Relaxed structures: TaIr

In TaIr, one Ta atom in 12 (site 1 of 2) was replaced by Hf or W. All runs used one cell of 24 atoms, in which the atoms and the lattice relaxed.

TaIr (Pmma), relaxed in r2SCAN+rVV10:
{"group": "Pmma", "cell": {"a": 13.737, "b": 2.854, "c": 4.813}, "sites": [["Ir", "2f", 0.25, 0.5, 0.5439], ["Ir", "4j", 0.082, 0.5, 0.1772], ["Ta", "2e", 0.25, 0, 0.0545], ["Ta", "4i", 0.0855, 0, 0.6755]]}

TaIr (Pmma), relaxed in HSEsol:
{"group": "Pmma", "cell": {"a": 13.664, "b": 2.837, "c": 4.79}, "sites": [["Ir", "2f", 0.25, 0.5, 0.5438], ["Ir", "4j", 0.0817, 0.5, 0.1783], ["Ta", "2e", 0.25, 0, 0.0574], ["Ta", "4i", 0.0861, 0, 0.6765]]}

Hf substituting for Ta (site 1 of 2) in TaIr (Pmma), 1 in 12, relaxed in r2SCAN:
{"group": "Amm2", "cell": {"a": 13.798, "b": 5.754, "c": 9.655}, "sites": [["Hf", "2a", 0, 0, 0.0329], ["Ir", "4d", 0, 0.2492, 0.7763], ["Ir", "4e", 0.5, 0.249, 0.227], ["Ir", "8f", 0.17, 0.2488, 0.5893], ["Ir", "8f", 0.332, 0.2497, 0.9094], ["Ta", "2a", 0, 0, 0.5366], ["Ta", "2b", 0.5, 0, 0.4717], ["Ta", "2b", 0.5, 0, 0.9704], ["Ta", "4c", 0.163, 0, 0.3388], ["Ta", "4c", 0.1684, 0, 0.835], ["Ta", "4c", 0.3359, 0, 0.1619], ["Ta", "4c", 0.3385, 0, 0.6579]]}

Hf substituting for Ta (site 1 of 2) in TaIr (Pmma), 1 in 12, relaxed in PBEsol:
{"group": "Amm2", "cell": {"a": 13.726, "b": 5.719, "c": 9.626}, "sites": [["Hf", "2a", 0, 0, 0.0297], ["Ir", "4d", 0, 0.2488, 0.7738], ["Ir", "4e", 0.5, 0.2491, 0.2294], ["Ir", "8f", 0.1699, 0.2486, 0.5882], ["Ir", "8f", 0.3322, 0.2498, 0.9104], ["Ta", "2a", 0, 0, 0.5319], ["Ta", "2b", 0.5, 0, 0.475], ["Ta", "2b", 0.5, 0, 0.9743], ["Ta", "4c", 0.1632, 0, 0.3374], ["Ta", "4c", 0.1684, 0, 0.834], ["Ta", "4c", 0.3355, 0, 0.163], ["Ta", "4c", 0.3379, 0, 0.6595]]}

Hf substituting for Ta (site 1 of 2) in TaIr (Pmma), 1 in 12, relaxed in r2SCAN+rVV10:
{"group": "Amm2", "cell": {"a": 13.759, "b": 5.738, "c": 9.627}, "sites": [["Hf", "2a", 0, 0, 0.0324], ["Ir", "4d", 0, 0.249, 0.7761], ["Ir", "4e", 0.5, 0.2486, 0.2276], ["Ir", "8f", 0.1698, 0.2486, 0.5891], ["Ir", "8f", 0.332, 0.2499, 0.4093], ["Ta", "2a", 0, 0, 0.536], ["Ta", "2b", 0.5, 0, 0.4728], ["Ta", "2b", 0.5, 0, 0.9712], ["Ta", "4c", 0.1631, 0, 0.3383], ["Ta", "4c", 0.1685, 0, 0.8351], ["Ta", "4c", 0.3358, 0, 0.1615], ["Ta", "4c", 0.3383, 0, 0.6584]]}

Hf substituting for Ta (site 1 of 2) in TaIr (Pmma), 1 in 12, relaxed in HSE06:
{"group": "Amm2", "cell": {"a": 13.777, "b": 5.744, "c": 9.641}, "sites": [["Hf", "2a", 0, 0, 0.0338], ["Ir", "4d", 0, 0.2495, 0.7767], ["Ir", "4e", 0.5, 0.2482, 0.2266], ["Ir", "8f", 0.1702, 0.2488, 0.5903], ["Ir", "8f", 0.3315, 0.25, 0.4082], ["Ta", "2a", 0, 0, 0.5406], ["Ta", "2b", 0.5, 0, 0.4708], ["Ta", "2b", 0.5, 0, 0.9675], ["Ta", "4c", 0.1621, 0, 0.3402], ["Ta", "4c", 0.1687, 0, 0.8359], ["Ta", "4c", 0.3365, 0, 0.1609], ["Ta", "4c", 0.3396, 0, 0.6563]]}

Hf substituting for Ta (site 1 of 2) in TaIr (Pmma), 1 in 12, relaxed in HSEsol:
{"group": "Amm2", "cell": {"a": 13.688, "b": 5.707, "c": 9.586}, "sites": [["Hf", "2a", 0, 0, 0.0326], ["Ir", "4d", 0, 0.2494, 0.7755], ["Ir", "4e", 0.5, 0.2487, 0.2274], ["Ir", "8f", 0.1702, 0.249, 0.59], ["Ir", "8f", 0.3316, 0.2497, 0.9088], ["Ta", "2a", 0, 0, 0.5381], ["Ta", "2b", 0.5, 0, 0.4715], ["Ta", "2b", 0.5, 0, 0.9694], ["Ta", "4c", 0.1623, 0, 0.3397], ["Ta", "4c", 0.1684, 0, 0.8354], ["Ta", "4c", 0.3364, 0, 0.1618], ["Ta", "4c", 0.3393, 0, 0.6569]]}

W substituting for Ta (site 1 of 2) in TaIr (Pmma), 1 in 12, relaxed in r2SCAN:
{"group": "Amm2", "cell": {"a": 13.758, "b": 5.704, "c": 9.649}, "sites": [["Ir", "4d", 0, 0.2477, 0.2683], ["Ir", "4e", 0.5, 0.248, 0.7266], ["Ir", "8f", 0.1671, 0.2497, 0.0894], ["Ir", "8f", 0.3319, 0.2499, 0.9121], ["Ta", "2a", 0, 0, 0.5229], ["Ta", "2b", 0.5, 0, 0.4695], ["Ta", "2b", 0.5, 0, 0.9729], ["Ta", "4c", 0.1581, 0, 0.8439], ["Ta", "4c", 0.1663, 0, 0.3375], ["Ta", "4c", 0.3326, 0, 0.6656], ["Ta", "4c", 0.3357, 0, 0.1615], ["W", "2a", 0, 0, 0.0216]]}

W substituting for Ta (site 1 of 2) in TaIr (Pmma), 1 in 12, relaxed in PBEsol:
{"group": "Amm2", "cell": {"a": 13.684, "b": 5.673, "c": 9.618}, "sites": [["Ir", "4d", 0, 0.2478, 0.2666], ["Ir", "4e", 0.5, 0.2483, 0.7296], ["Ir", "8f", 0.1666, 0.2493, 0.0881], ["Ir", "8f", 0.3319, 0.2499, 0.913], ["Ta", "2a", 0, 0, 0.5203], ["Ta", "2b", 0.5, 0, 0.4742], ["Ta", "2b", 0.5, 0, 0.9765], ["Ta", "4c", 0.1594, 0, 0.8415], ["Ta", "4c", 0.1665, 0, 0.3366], ["Ta", "4c", 0.3328, 0, 0.6659], ["Ta", "4c", 0.3357, 0, 0.1626], ["W", "2a", 0, 0, 0.0191]]}

W substituting for Ta (site 1 of 2) in TaIr (Pmma), 1 in 12, relaxed in r2SCAN+rVV10:
{"group": "Amm2", "cell": {"a": 13.719, "b": 5.687, "c": 9.624}, "sites": [["Ir", "4d", 0, 0.2477, 0.268], ["Ir", "4e", 0.5, 0.2481, 0.7271], ["Ir", "8f", 0.167, 0.2496, 0.0892], ["Ir", "8f", 0.3319, 0.2499, 0.9123], ["Ta", "2a", 0, 0, 0.5225], ["Ta", "2b", 0.5, 0, 0.4704], ["Ta", "2b", 0.5, 0, 0.9735], ["Ta", "4c", 0.1585, 0, 0.8433], ["Ta", "4c", 0.1662, 0, 0.3375], ["Ta", "4c", 0.3326, 0, 0.6656], ["Ta", "4c", 0.3356, 0, 0.1618], ["W", "2a", 0, 0, 0.021]]}

W substituting for Ta (site 1 of 2) in TaIr (Pmma), 1 in 12, relaxed in HSE06:
{"group": "Amm2", "cell": {"a": 13.734, "b": 5.69, "c": 9.635}, "sites": [["Ir", "4d", 0, 0.2478, 0.2693], ["Ir", "4e", 0.5, 0.2475, 0.7256], ["Ir", "8f", 0.1677, 0.25, 0.5906], ["Ir", "8f", 0.3315, 0.2499, 0.9108], ["Ta", "2a", 0, 0, 0.5248], ["Ta", "2b", 0.5, 0, 0.4661], ["Ta", "2b", 0.5, 0, 0.9711], ["Ta", "4c", 0.1562, 0, 0.8462], ["Ta", "4c", 0.1659, 0, 0.338], ["Ta", "4c", 0.333, 0, 0.6651], ["Ta", "4c", 0.3363, 0, 0.16], ["W", "2a", 0, 0, 0.0239]]}

W substituting for Ta (site 1 of 2) in TaIr (Pmma), 1 in 12, relaxed in HSEsol:
{"group": "Amm2", "cell": {"a": 13.65, "b": 5.654, "c": 9.577}, "sites": [["Ir", "4d", 0, 0.2479, 0.2682], ["Ir", "4e", 0.5, 0.2477, 0.7264], ["Ir", "8f", 0.1675, 0.25, 0.5902], ["Ir", "8f", 0.3316, 0.25, 0.9114], ["Ta", "2a", 0, 0, 0.5231], ["Ta", "2b", 0.5, 0, 0.4677], ["Ta", "2b", 0.5, 0, 0.9722], ["Ta", "4c", 0.1566, 0, 0.8455], ["Ta", "4c", 0.1661, 0, 0.3376], ["Ta", "4c", 0.3329, 0, 0.6656], ["Ta", "4c", 0.3361, 0, 0.1605], ["W", "2a", 0, 0, 0.0229]]}
